Magnetic moments of Gd2GaSbO7 (Imma)

The starting structure is Materials Project mp-1224682.

VASP relaxed the atoms and the lattice in PBE+U, with PBE PAW potentials (O, Ga_d, Sb, Gd), a 520 eV cutoff, Gaussian smearing of 0.05 eV, U = 6 eV on Gd f and 4×4×4 k-points along the computed cell's own vectors. The spins are collinear and spin–orbit coupling is left out, so no moment has an orbital part. An atom's moment is the part within a sphere round it, so the atoms' moments needn't add up to the cell's. In a test, a search of spin orders like the one below ended with antiparallel spins for three in four known antiferromagnets, and with parallel ones for seven in eight ferromagnets.

Computing times, on virtual CPUs of a shared server
Method | k-points | Work | Runs | Total CPU time
PBE+U (VASP) | 4×4×4 | 1 cell of 22 atoms, relaxed | 4 | 7.8 h
A total includes any relaxation, mostly from another method's geometry, and further runs for band edges, spin states, other properties or references, whose cells and meshes can differ.

The PBE+U formation energy is against the pure elements, each relaxed by the same method. It includes the fitted corrections of Wang et al. (2021) that the Materials Project uses: −0.687 eV for each O. In a test on known compounds, such values lay typically 0.05 eV per atom from measured enthalpies, and over 0.18 in one case of ten. It doesn't show whether the crystal is stable against other compounds.

The crystal is orthorhombic, Imma (No. 74), with a = 7.281 Å, b = 7.426 Å, c = 10.384 Å. These and the sites are of the conventional cell, and the computed one has 22 atoms.

Element | Site | Position | Spin moment in PBE+U (μB)
O | 4e | 0, 3/4, 0.1673 | −0.01
O | 4e | 0, 1/4, 0.4204 | −0.01
O | 16j | 0.2040, 0.0391, 0.6255 | −0.01
O | 4e | 0, 1/4, 0.1257 | −0.03
Ga | 4d | 1/4, 1/4, 3/4 | 0.00
Sb | 4b | 0, 0, 1/2 | 0.00
Gd | 4c | 1/4, 1/4, 1/4 | 6.84
Gd | 4a | 0, 0, 0 | 6.84

Net spin moment of the 22-atom cell: PBE+U gives 28.00 μB
Formation energy: PBE+U gives −2.957 eV/atom
Volume: PBE+U gives 12.76 Å³ per atom

In PBE+U the state given has parallel spins, and a gap at the computed k-points. Its spins started with sizes of 7 μB on Gd. The crystal was first relaxed from a start with parallel spins, and two other patterns of signs were then tried at that geometry. The first state is the one given. The nearest other had antiparallel spins that cancel, and lay within 1 meV per atom of Gd of it, above or below. So small a difference leaves the true order open. The relaxation kept the symmetry of the atoms and their starting spins. Any distortions of under 0.02 Å were then averaged out.